Tetragonal CaCu2Zn2 from first principles

The starting structure is a calculated one from the Alexandria database (agm002915068).

How was it computed?
We optimised the atoms and lattice with plane-wave r2SCAN in our DFT code, keeping the symmetry. For comparison we relaxed it with the hybrid HSE06 (our DFT code).

Computing times, on virtual CPUs of a shared AMD EPYC server
Method | k-points | One run
r2SCAN (our DFT code) | 9×9×9 | 42 s on 1 CPU
r2SCAN+SOC (our DFT code) | 9×9×9 | 85 s on 1 CPU
HSE06 (our DFT code) | 7×7×7 | 31 s on 4 CPUs
HSE12 (our DFT code) | 7×7×7 | 36 s on 4 CPUs
One run is the wall time to compute the 5-atom cell from scratch, at fixed geometry with those k-points, plus any analysis of its bands, orbitals and charges, which differs between methods.

The plasma energy is the unscreened one, from the bands' slopes on the Fermi surface, which was sampled on a fine grid of its own, and not on the k-mesh. It is not the plasmon's energy, which is shifted by transitions between bands. Among metals that have been measured, Drude fits to optical data mostly come within 10% of such values for simple and noble metals. They are up to about 40% lower for transition metals and their compounds, and lower still for strongly correlated ones. The mean over directions is a root mean square. The resistivity is only the part that phonons cause in a perfect, ordered crystal, by the Boltzmann equation with harmonic phonons and no thermal expansion. In tests, half of 74 compounds measured 1.1 to 2 times r2SCAN's value, or 1.2 to 2.1 times PBEsol's, in part from their defects. A quarter measured more, carbides often several times as much, and a few about a third less than was computed. The mean over directions is the inverse of the mean conductivity, and is near a polycrystal's value. HSE06 tends to make a metal's bands too wide and its moments too large, so a GGA is often nearer to measurement.

Where are the atoms?
The crystal is tetragonal (I4/mmm). Its primitive cell in POSCAR format:
CaCu2Zn2
1.0
0 -4.1044 0
-4.1044 0 0
2.0522 -2.0522 -5.1308
Ca Cu Zn
1 2 2
Direct
0 0 0
0.3842 0.6158 0.2316
0.6158 0.3842 0.7684
0.75 0.75 0.5
0.25 0.25 0.5

What is known of its stability?
At 0 K, r2SCAN finds no imaginary vibration in a supercell of 320 atoms.

What does the calculation predict?
Property | r2SCAN | HSE06
Formation energy (eV/atom) | −0.157 | −0.136
Volume per atom (Å³) | 17.29 | 18.20
Resistivity from phonons at 300 K (mean over directions), in μΩ cm | 10.6 | n/a
Drude plasma energy (mean over directions), in eV | 6.79 | n/a

It has no band gap in r2SCAN. It has none in HSE06 or HSE12 either. VdW-DF2 in the program VASP disagrees on the formation energy, giving −0.294 eV/atom.